Relaxed structures: Cu6InSn

Films of Cu6InSn with (11-20) faces were cut to different thicknesses. Each has the bulk's composition, and bare surfaces. The in-plane lattice was held at the bulk's, and all atoms relaxed.

Cu6InSn (P-6m2), relaxed in r2SCAN+D3(BJ):
{"group": "P-6m2", "cell": {"a": 5.447, "c": 4.243}, "sites": [["Cu", "3j", 0.5106, 0.0212, 0], ["Cu", "3k", 0.3545, 0.1772, 0.5], ["In", "1a", 0, 0, 0], ["Sn", "1d", "1/3", "2/3", 0.5]]}

The (11-20) surface of Cu6InSn (P-6m2), 5.4 Å film, relaxed in r2SCAN:
16
Lattice="4.2631 0 0 0 9.5247 0 0 0 18.2681" pbc="T T F"
Cu 0 7.346 7.055
Cu 2.132 8.523 7.05
Sn 2.132 1.519 7.449
In 0 4.828 7.441
Cu 2.132 6.363 8.106
Cu 0 9.519 8.115
Cu 0 2.478 8.771
Cu 2.132 3.874 8.786
Cu 0 7.24 9.497
Cu 2.132 8.636 9.482
Cu 2.132 1.601 10.162
Cu 0 4.757 10.154
In 0 0.065 10.828
Sn 2.132 6.281 10.82
Cu 0 2.583 11.214
Cu 2.132 3.76 11.218

The (11-20) surface of Cu6InSn (P-6m2), 5.4 Å film, relaxed in PBEsol:
16
Lattice="4.2448 0 0 0 9.4719 0 0 0 18.2681" pbc="T T F"
Cu 0 7.299 7.042
Cu 2.122 8.483 7.044
Sn 2.122 1.523 7.461
In 0 4.789 7.453
Cu 2.122 6.33 8.098
Cu 0 9.462 8.106
Cu 0 2.455 8.793
Cu 2.122 3.86 8.798
Cu 0 7.191 9.475
Cu 2.122 8.596 9.47
Cu 2.122 1.594 10.17
Cu 0 4.726 10.162
In 0 0.053 10.815
Sn 2.122 6.259 10.807
Cu 0 2.563 11.227
Cu 2.122 3.748 11.224

The (11-20) surface of Cu6InSn (P-6m2), 8.1 Å film, relaxed in r2SCAN:
24
Lattice="4.2631 0 0 0 9.5247 0 0 0 20.982" pbc="T T F"
Cu 0 7.284 6.803
Cu 2.132 8.588 6.793
In 0 4.757 7.643
Sn 2.132 1.596 7.655
Cu 2.132 6.397 7.802
Cu 0 9.503 7.805
Cu 0 2.461 9.128
Cu 2.132 3.862 9.149
Cu 0 7.239 9.218
Cu 2.132 8.66 9.201
In 0 0.155 10.491
Cu 2.132 1.721 10.491
Cu 0 4.575 10.491
Sn 2.132 6.199 10.491
Cu 2.132 3.862 11.833
Cu 0 7.239 11.764
Cu 2.132 8.66 11.781
Cu 0 2.461 11.855
Cu 2.132 6.397 13.18
Cu 0 9.503 13.177
Sn 2.132 1.596 13.327
In 0 4.757 13.339
Cu 0 7.284 14.179
Cu 2.132 8.588 14.189

The (11-20) surface of Cu6InSn (P-6m2), 8.1 Å film, relaxed in PBEsol:
24
Lattice="4.2448 0 0 0 9.4719 0 0 0 20.982" pbc="T T F"
Cu 0 7.244 6.802
Cu 2.122 8.543 6.791
Sn 2.122 1.595 7.651
In 0 4.726 7.651
Cu 2.122 6.36 7.81
Cu 0 9.451 7.811
Cu 0 2.443 9.141
Cu 2.122 3.844 9.16
Cu 0 7.189 9.214
Cu 2.122 8.618 9.2
In 0 0.14 10.491
Cu 2.122 1.703 10.491
Cu 0 4.561 10.491
Sn 2.122 6.178 10.491
Cu 0 2.443 11.841
Cu 2.122 3.844 11.822
Cu 0 7.189 11.768
Cu 2.122 8.618 11.782
Cu 2.122 6.36 13.172
Cu 0 9.451 13.171
Sn 2.122 1.595 13.331
In 0 4.726 13.331
Cu 0 7.244 14.18
Cu 2.122 8.543 14.191

The (11-20) surface of Cu6InSn (P-6m2), 10.9 Å film, relaxed in r2SCAN:
32
Lattice="4.2631 0 0 0 9.5247 0 0 0 23.6959" pbc="T T F"
Cu 0 7.308 6.854
Cu 2.132 8.582 6.854
Sn 2.132 1.577 7.631
In 0 4.785 7.648
Cu 2.132 6.385 7.845
Cu 0 9.509 7.886
Cu 0 2.435 9.094
Cu 2.132 3.891 9.069
Cu 0 7.225 9.265
Cu 2.132 8.68 9.268
Cu 2.132 1.679 10.377
Cu 0 4.626 10.386
Sn 2.132 6.275 10.544
In 0 0.076 10.573
Cu 0 2.493 11.704
Cu 2.132 3.845 11.658
Cu 0 7.256 11.992
Cu 2.132 8.607 12.038
In 0 4.838 13.123
Sn 2.132 1.513 13.151
Cu 2.132 6.442 13.319
Cu 0 9.388 13.31
Cu 0 2.463 14.431
Cu 2.132 3.918 14.428
Cu 0 7.197 14.602
Cu 2.132 8.654 14.627
Cu 0 4.747 15.81
Cu 2.132 1.623 15.85
In 0 0.022 16.048
Sn 2.132 6.339 16.065
Cu 0 2.546 16.842
Cu 2.132 3.82 16.842

The (11-20) surface of Cu6InSn (P-6m2), 10.9 Å film, relaxed in PBEsol:
32
Lattice="4.2448 0 0 0 9.4719 0 0 0 23.6959" pbc="T T F"
Cu 0 7.264 6.866
Cu 2.122 8.54 6.865
Sn 2.122 1.579 7.636
In 0 4.75 7.661
Cu 2.122 6.353 7.867
Cu 0 9.454 7.903
Cu 0 2.416 9.105
Cu 2.122 3.876 9.088
Cu 0 7.174 9.275
Cu 2.122 8.639 9.278
Cu 2.122 1.668 10.379
Cu 0 4.605 10.391
In 0 0.069 10.579
Sn 2.122 6.245 10.555
Cu 0 2.477 11.699
Cu 2.122 3.826 11.664
Cu 0 7.213 11.997
Cu 2.122 8.562 12.032
Sn 2.122 1.509 13.141
In 0 4.805 13.117
Cu 2.122 6.404 13.317
Cu 0 9.341 13.304
Cu 0 2.438 14.421
Cu 2.122 3.903 14.418
Cu 0 7.152 14.591
Cu 2.122 8.612 14.608
Cu 2.122 1.617 15.829
Cu 0 4.718 15.793
In 0 0.014 16.035
Sn 2.122 6.315 16.06
Cu 0 2.528 16.83
Cu 2.122 3.804 16.831

The (11-20) surface of Cu6InSn (P-6m2), 13.6 Å film, relaxed in r2SCAN:
40
Lattice="4.2631 0 0 0 9.5247 0 0 0 26.4098" pbc="T T F"
Cu 0 7.319 6.788
Cu 2.132 8.615 6.766
Sn 2.132 1.612 7.57
In 0 4.79 7.631
Cu 2.132 6.425 7.787
Cu 0 9.504 7.835
Cu 0 2.437 9.084
Cu 2.132 3.893 9.055
Cu 0 7.22 9.229
Cu 2.132 8.683 9.211
Cu 2.132 1.696 10.358
Cu 0 4.605 10.427
In 0 0.073 10.508
Sn 2.132 6.262 10.486
Cu 0 2.439 11.721
Cu 2.132 3.861 11.681
Cu 0 7.203 11.944
Cu 2.132 8.642 11.942
Sn 2.132 1.586 13.205
In 0 4.723 13.205
Cu 2.132 6.414 13.205
Cu 0 9.436 13.205
Cu 0 7.203 14.466
Cu 2.132 8.642 14.468
Cu 0 2.439 14.689
Cu 2.132 3.861 14.729
In 0 0.073 15.902
Sn 2.132 6.262 15.924
Cu 0 4.605 15.983
Cu 2.132 1.696 16.051
Cu 0 7.22 17.18
Cu 2.132 8.683 17.198
Cu 0 2.437 17.326
Cu 2.132 3.893 17.355
Cu 2.132 6.425 18.622
Cu 0 9.504 18.574
Sn 2.132 1.612 18.84
In 0 4.79 18.779
Cu 0 7.319 19.622
Cu 2.132 8.615 19.644

The (11-20) surface of Cu6InSn (P-6m2), 13.6 Å film, relaxed in PBEsol:
40
Lattice="4.2448 0 0 0 9.4719 0 0 0 26.4098" pbc="T T F"
Cu 0 7.274 6.811
Cu 2.122 8.567 6.795
Sn 2.122 1.609 7.593
In 0 4.754 7.654
Cu 2.122 6.384 7.818
Cu 0 9.45 7.861
Cu 0 2.421 9.108
Cu 2.122 3.875 9.086
Cu 0 7.173 9.245
Cu 2.122 8.64 9.235
Cu 2.122 1.684 10.379
Cu 0 4.588 10.44
In 0 0.069 10.522
Sn 2.122 6.232 10.501
Cu 0 2.427 11.728
Cu 2.122 3.845 11.698
Cu 0 7.16 11.947
Cu 2.122 8.597 11.946
Sn 2.122 1.579 13.205
In 0 4.698 13.205
Cu 2.122 6.375 13.205
Cu 0 9.384 13.205
Cu 0 7.16 14.462
Cu 2.122 8.597 14.464
Cu 0 2.427 14.682
Cu 2.122 3.845 14.712
In 0 0.069 15.887
Sn 2.122 6.232 15.908
Cu 2.122 1.684 16.031
Cu 0 4.588 15.969
Cu 0 7.173 17.165
Cu 2.122 8.64 17.175
Cu 0 2.421 17.302
Cu 2.122 3.875 17.323
Cu 0 9.45 18.549
Cu 2.122 6.384 18.592
Sn 2.122 1.609 18.817
In 0 4.754 18.756
Cu 0 7.274 19.599
Cu 2.122 8.567 19.615

The (11-20) surface of Cu6InSn (P-6m2), 13.6 Å film, relaxed in r2SCAN+D3(BJ):
40
Lattice="4.2418 0 0 0 9.4343 0 0 0 26.4098" pbc="T T F"
Cu 0 7.244 6.814
Cu 2.121 8.542 6.792
Sn 2.121 1.63 7.578
In 0 4.716 7.64
Cu 2.121 6.355 7.82
Cu 0 9.422 7.869
Cu 0 2.408 9.119
Cu 2.121 3.864 9.099
Cu 0 7.139 9.248
Cu 2.121 8.611 9.229
Cu 2.121 1.672 10.379
Cu 0 4.575 10.446
In 0 0.066 10.529
Sn 2.121 6.208 10.506
Cu 0 2.415 11.739
Cu 2.121 3.829 11.712
Cu 0 7.127 11.947
Cu 2.121 8.561 11.946
Sn 2.121 1.566 13.205
In 0 4.68 13.205
Cu 2.121 6.344 13.205
Cu 0 9.344 13.205
Cu 0 7.127 14.462
Cu 2.121 8.561 14.464
Cu 0 2.415 14.67
Cu 2.121 3.829 14.697
In 0 0.066 15.881
Sn 2.121 6.208 15.904
Cu 2.121 1.672 16.03
Cu 0 4.575 15.964
Cu 0 7.139 17.162
Cu 2.121 8.611 17.181
Cu 0 2.408 17.29
Cu 2.121 3.864 17.311
Cu 0 9.422 18.541
Cu 2.121 6.355 18.59
Sn 2.121 1.63 18.832
In 0 4.716 18.77
Cu 0 7.244 19.596
Cu 2.121 8.542 19.618
